Relaxed structures: HfTaNb

In HfTaNb, a fraction x of the Hf atoms was replaced by Zr. Every composition used one cell of 12 atoms with 4 of these sites, and the atoms and the lattice relaxed.

HfTaNb (Cm), relaxed in r2SCAN (VASP):
{"group": "Cm", "cell": {"a": 8.208, "b": 4.734, "c": 2.973, "beta": 90.03}, "sites": [["Hf", "2a", 0.5, 0.5, 0.0023], ["Nb", "2a", 0.1666, 0.5, 0.6497], ["Ta", "2a", 0.3334, 0, 0.4099]]}

HfTaNb (Cm), relaxed in PBEsol (VASP):
{"group": "Cm", "cell": {"a": 8.12, "b": 4.688, "c": 2.946, "beta": 90.03}, "sites": [["Hf", "2a", 0.4999, 0.5, 0.9983], ["Nb", "2a", 0.1665, 0.5, 0.3456], ["Ta", "2a", 0.3335, 0, 0.5942]]}

Hf3ZrTa4Nb4 (Cm), relaxed in PBEsol (VASP):
{"group": "Cm", "cell": {"a": 14.325, "b": 4.689, "c": 8.126, "beta": 124.53}, "sites": [["Hf", "2a", 0.2495, 0.5, 0.7508], ["Hf", "2a", 0.2504, 0, 0.2493], ["Hf", "2a", 0.4999, 0, 0.4997], ["Nb", "2a", 0.0862, 0.5, 0.9197], ["Nb", "2a", 0.0872, 0, 0.4207], ["Nb", "2a", 0.3342, 0, 0.6666], ["Nb", "2a", 0.3356, 0.5, 0.1702], ["Ta", "2a", 0.1486, 0, 0.8138], ["Ta", "2a", 0.1503, 0.5, 0.3181], ["Ta", "2a", 0.3981, 0.5, 0.564], ["Ta", "2a", 0.3984, 0, 0.0651], ["Zr", "2a", 0.4999, 0.5, 0.0001]]}

HfZrTa2Nb2 (Cm), relaxed in r2SCAN (VASP):
{"group": "Cm", "cell": {"a": 8.214, "b": 4.742, "c": 5.975, "beta": 90.01}, "sites": [["Hf", "2a", 0.4997, 0.5, 0.9998], ["Nb", "2a", 0.1664, 0.5, 0.8329], ["Nb", "2a", 0.1666, 0.5, 0.3215], ["Ta", "2a", 0.3333, 0, 0.2007], ["Ta", "2a", 0.3337, 0, 0.7069], ["Zr", "2a", 0.0003, 0, 0.5001]]}

HfZrTa2Nb2 (Cm), relaxed in PBEsol (VASP):
{"group": "Cm", "cell": {"a": 8.128, "b": 4.692, "c": 5.912, "beta": 90.04}, "sites": [["Hf", "2a", 0.0002, 0, 0.9993], ["Nb", "2a", 0.3335, 0, 0.3264], ["Nb", "2a", 0.3336, 0, 0.8331], ["Ta", "2a", 0.1663, 0.5, 0.7044], ["Ta", "2a", 0.1664, 0.5, 0.1991], ["Zr", "2a", 0.5, 0.5, 0.4997]]}

HfZr3Ta4Nb4 (Cm), relaxed in PBEsol (VASP):
{"group": "Cm", "cell": {"a": 14.354, "b": 4.694, "c": 8.134, "beta": 124.47}, "sites": [["Hf", "2a", 0.0007, 0.5, 0.5008], ["Nb", "2a", 0.0832, 0.5, 0.9168], ["Nb", "2a", 0.084, 0, 0.4176], ["Nb", "2a", 0.3345, 0, 0.6666], ["Nb", "2a", 0.3359, 0.5, 0.1708], ["Ta", "2a", 0.148, 0, 0.8126], ["Ta", "2a", 0.1496, 0.5, 0.3176], ["Ta", "2a", 0.4, 0.5, 0.5659], ["Ta", "2a", 0.4003, 0, 0.0671], ["Zr", "2a", 0.0007, 0, 0.0011], ["Zr", "2a", 0.2505, 0.5, 0.7518], ["Zr", "2a", 0.2507, 0, 0.2495]]}

ZrTaNb (Cm), relaxed in r2SCAN (VASP):
{"group": "Cm", "cell": {"a": 8.224, "b": 4.751, "c": 2.995, "beta": 90.02}, "sites": [["Nb", "2a", 0.1664, 0.5, 0.6597], ["Ta", "2a", 0.3337, 0, 0.4059], ["Zr", "2a", 0.4999, 0.5, 0.9963]]}

ZrTaNb (Cm), relaxed in PBEsol (VASP):
{"group": "Cm", "cell": {"a": 8.136, "b": 4.696, "c": 2.963, "beta": 90.04}, "sites": [["Nb", "2a", 0.1664, 0.5, 0.3346], ["Ta", "2a", 0.3337, 0, 0.5991], ["Zr", "2a", 0.4999, 0.5, 0.0044]]}
